Relaxed structures: CuAlSTe

In CuAlSTe, one S atom in 8 was replaced by N, Cl or As. All runs used one cell of 32 atoms, in which the atoms and the lattice relaxed.

CuAlSTe (I212121), relaxed in HSE06:
{"group": "I2_12_12_1", "cell": {"a": 5.697, "b": 5.76, "c": 11.183}, "sites": [["Al", "4c", 0, 0.25, 0.8892], ["Cu", "4c", 0, 0.25, 0.3979], ["S", "4b", 0.25, 0.0202, 0], ["Te", "4a", 0.2409, 0.5, 0.25]]}

N substituting for S in CuAlSTe (I212121), 1 in 8, relaxed in r2SCAN:
32
Lattice="-5.62 5.7177 -0.0038 5.62 5.7177 0.0038 -0.0075 -5.7177 -11.0652" pbc="T T T"
S -1.413 -2.963 -11.015
Cu -0.004 4.252 -9.953
Cu 0.032 -1.463 -9.878
Al -2.81 1.4 -9.844
Al 2.784 1.374 -9.807
Te 1.271 2.804 -8.257
Te -1.346 5.663 -8.294
Te -1.331 -0.009 -8.223
Te -4.211 2.85 -8.239
Cu -0.673 1.938 -6.709
Al 2.746 4.255 -6.691
Cu 0.018 7.092 -6.664
Al -2.643 4.158 -6.559
S 1.463 -0.165 -5.571
S 4.211 2.891 -5.53
N -1.409 3.272 -5.534
S 1.339 5.553 -5.493
Al -0.175 4.158 -4.509
Al 0.056 -1.463 -4.372
Cu 2.784 1.375 -4.399
Cu -2.144 1.938 -4.358
Te -4.088 2.804 -2.81
Te 1.393 2.85 -2.828
Te -1.472 5.663 -2.773
Te 4.134 5.709 -2.84
Al 0.019 7.092 -1.257
Al -0.008 1.4 -1.223
Cu 2.77 4.255 -1.185
Cu -2.813 4.252 -1.114
S -1.405 8.472 -0.052
S 1.405 5.749 0.001
S -4.215 5.761 -0.003

N substituting for S in CuAlSTe (I212121), 1 in 8, relaxed in PBEsol:
32
Lattice="-5.5779 5.6272 0.0008 5.5779 5.6272 -0.0008 0.0015 -5.6272 -11.0589" pbc="T T T"
S -1.39 -2.874 -11.009
Cu -0.001 4.185 -9.955
Cu 0.041 -1.44 -9.89
Al -2.778 1.375 -9.835
Al 2.771 1.364 -9.8
Te -1.305 5.578 -8.283
Te -1.29 -0.019 -8.218
Te -4.196 2.803 -8.232
Te 1.236 2.758 -8.244
Cu -0.637 1.874 -6.675
Al 2.729 4.192 -6.683
Al -2.625 4.094 -6.558
Cu 0.033 6.977 -6.632
S 1.428 -0.106 -5.604
S 4.184 2.804 -5.53
N -1.394 3.199 -5.529
S 1.362 5.521 -5.455
Al -0.162 4.094 -4.5
Al 0.062 -1.436 -4.376
Cu 2.758 1.35 -4.427
Cu -2.151 1.874 -4.384
Te -4.024 2.758 -2.815
Te 1.409 2.803 -2.827
Te -1.483 5.578 -2.776
Te 4.08 5.608 -2.841
Al 0.02 6.991 -1.259
Al -0.009 1.375 -1.224
Cu 2.75 4.187 -1.169
Cu -2.786 4.185 -1.104
S -4.183 5.628 0.001
S 1.394 5.629 0
S -1.397 8.381 -0.05

Cl substituting for S in CuAlSTe (I212121), 1 in 8, relaxed in r2SCAN:
32
Lattice="-5.7765 5.7921 -0.0017 5.7765 5.7921 0.0017 -0.0031 -5.7921 -11.0827" pbc="T T T"
S -1.455 2.851 -11.074
Cu -0.003 -1.433 -9.958
Cu -0.009 4.369 -9.979
Al -2.897 1.485 -9.899
Al 2.87 1.48 -9.938
Te 4.396 0.06 -8.369
Te 1.385 -2.873 -8.309
Te -1.47 -0.041 -8.331
Te 1.366 2.905 -8.347
Cu 0.432 0.964 -7.063
Al -2.954 4.494 -6.862
Al 2.863 4.29 -6.719
Cu -0.04 7.293 -6.704
S 1.354 5.714 -5.627
S 1.531 -0.078 -5.455
S 4.331 2.952 -5.54
Cl -1.446 3.277 -5.542
Al 0.022 -1.503 -4.363
Cu 2.925 1.5 -4.377
Al 0.063 4.494 -4.222
Cu 2.454 6.756 -4.019
Te 1.5 2.919 -2.773
Te 4.355 5.751 -2.751
Te -4.258 2.905 -2.736
Te -1.511 5.852 -2.712
Al 0.006 1.485 -1.184
Cu -2.882 4.369 -1.104
Cu 2.888 4.359 -1.124
Al 0.015 7.272 -1.144
S -1.436 2.851 -0.01
S -4.332 5.892 -0.001
S 1.444 5.856 0

Cl substituting for S in CuAlSTe (I212121), 1 in 8, relaxed in PBEsol:
32
Lattice="-5.743 5.7259 -0.002 5.743 5.7259 0.002 -0.0035 -5.7259 -11.0434" pbc="T T T"
S -1.446 2.863 -11.038
Cu -0.005 4.32 -9.961
Cu -0.005 -1.414 -9.933
Al -2.879 1.472 -9.869
Al 2.848 1.465 -9.908
Te 4.399 0.067 -8.352
Te 1.357 -2.832 -8.283
Te -1.455 -0.053 -8.303
Te 1.33 2.869 -8.321
Cu 0.436 0.928 -7.042
Al -2.932 4.458 -6.84
Al 2.838 4.229 -6.685
Cu -0.036 7.213 -6.681
S 1.334 5.687 -5.624
S 4.306 2.871 -5.52
Cl -1.438 3.221 -5.522
S 1.534 -0.039 -5.419
Al 0.03 -1.497 -4.358
Cu 2.904 1.487 -4.361
Al 0.057 4.458 -4.204
Cu 2.432 6.654 -4
Te 1.511 2.894 -2.759
Te -4.205 2.869 -2.723
Te 4.323 5.673 -2.739
Te -1.531 5.793 -2.691
Al 0.004 1.472 -1.175
Cu -2.87 4.32 -1.084
Cu 2.873 4.312 -1.109
Al 0.02 7.191 -1.134
S -1.429 2.863 -0.007
S 1.436 5.744 0
S -4.307 5.785 -0.001

Cl substituting for S in CuAlSTe (I212121), 1 in 8, relaxed in HSE06:
32
Lattice="-5.789 5.8537 -0.0045 5.789 5.8537 0.0045 -0.0085 -5.8537 -11.1163" pbc="T T T"
S -1.462 2.839 -11.097
Cu 0.001 -1.457 -9.991
Al 2.873 1.498 -9.959
Cu -0.012 4.414 -9.984
Al -2.911 1.498 -9.921
Te -1.487 -0.046 -8.377
Te 4.381 0.062 -8.388
Te 1.382 2.931 -8.366
Te 1.395 -2.906 -8.336
Cu 0.436 0.956 -7.108
Al -2.975 4.539 -6.897
Al 2.87 4.348 -6.765
Cu -0.058 7.38 -6.737
S 4.337 3.047 -5.555
Cl -1.451 3.361 -5.559
S 1.364 5.736 -5.642
S 1.522 -0.117 -5.472
Cu 2.944 1.526 -4.377
Al 0.016 -1.505 -4.349
Al 0.072 4.539 -4.222
Cu 2.45 6.81 -4.006
Te -4.285 2.931 -2.753
Te 1.491 2.948 -2.778
Te 4.373 5.807 -2.737
Te -1.495 5.916 -2.726
Al 0.009 1.498 -1.197
Al 0.013 7.351 -1.155
Cu -2.89 4.414 -1.134
Cu 2.885 4.397 -1.123
S -1.441 2.839 -0.022
S -4.342 5.998 -0.003
S 1.447 5.965 0.001

As substituting for S in CuAlSTe (I212121), 1 in 8, relaxed in r2SCAN:
32
Lattice="-5.6553 5.7021 -0.026 5.6553 5.7021 0.026 -0.0516 -5.7021 -11.3214" pbc="T T T"
S -1.44 2.786 -11.282
Cu -0.052 -1.45 -10.236
Al -2.885 1.433 -10.085
Al 2.772 1.455 -10.068
Cu -0.045 4.314 -10.144
Te -1.399 -0.045 -8.55
Te 1.273 -2.831 -8.523
Te 4.245 0.048 -8.488
Te 1.282 2.875 -8.472
Cu -0.027 1.343 -6.884
Al -2.861 4.266 -6.945
Al 2.786 4.28 -6.874
Cu -0.023 7.124 -6.821
S 1.385 -0.055 -5.664
As -1.44 2.802 -5.667
S 4.216 2.939 -5.641
S 1.392 5.647 -5.645
Cu -2.853 1.343 -4.451
Cu 2.799 1.422 -4.488
Al -0.01 -1.422 -4.434
Al -0.018 4.266 -4.389
Te -4.162 2.875 -2.863
Te 1.503 2.872 -2.786
Te 4.175 5.657 -2.758
Te -1.469 5.75 -2.82
Al 0.005 1.433 -1.25
Cu -2.834 4.314 -1.19
Al 0.004 7.157 -1.241
Cu 2.828 4.252 -1.072
S -1.439 2.786 -0.053
S -4.241 5.787 -0.019
S 1.414 5.808 0.006

As substituting for S in CuAlSTe (I212121), 1 in 8, relaxed in PBEsol:
32
Lattice="-5.618 5.621 -0.023 5.618 5.621 0.023 -0.0454 -5.621 -11.3149" pbc="T T T"
S -1.428 2.787 -11.262
Cu -0.042 -1.43 -10.25
Al -2.865 1.414 -10.071
Al 2.763 1.444 -10.069
Cu -0.041 4.259 -10.148
Te 1.243 -2.783 -8.513
Te -1.361 -0.052 -8.544
Te 1.256 2.834 -8.472
Te -1.372 5.677 -8.508
Cu 0.007 1.296 -6.886
Al -2.824 4.2 -6.935
Al 2.764 4.222 -6.869
Cu -0.026 7.034 -6.803
S 1.398 -0.019 -5.657
As -1.427 2.706 -5.663
S 4.191 2.864 -5.64
S 1.366 5.602 -5.646
Cu 2.789 1.413 -4.5
Al 0 -1.399 -4.434
Cu -2.861 1.296 -4.44
Al -0.03 4.2 -4.391
Te -4.111 2.834 -2.854
Te 1.521 2.838 -2.79
Te 4.125 5.569 -2.759
Te -1.483 5.677 -2.818
Al 0.01 1.414 -1.255
Cu -2.813 4.259 -1.179
Al 0 7.065 -1.234
Cu 2.805 4.191 -1.054
S -1.427 2.787 -0.064
S -4.214 5.668 -0.017
S 1.405 5.69 0.006
